Relaxed structures: SnO

The crystal structure of SnO was changed from Cmc21 to zinc blende, P4/nmm or Pmn21. The composition was held, and the atoms and the lattice relaxed within each structure's symmetry.

SnO (F-43m), unstable to distortion according to a learned potential, relaxed in LDA (SIESTA):
{"group": "F-43m", "cell": {"a": 5.382}, "sites": [["O", "4d", 0.25, 0.25, 0.75], ["Sn", "4a", 0, 0, 0]]}
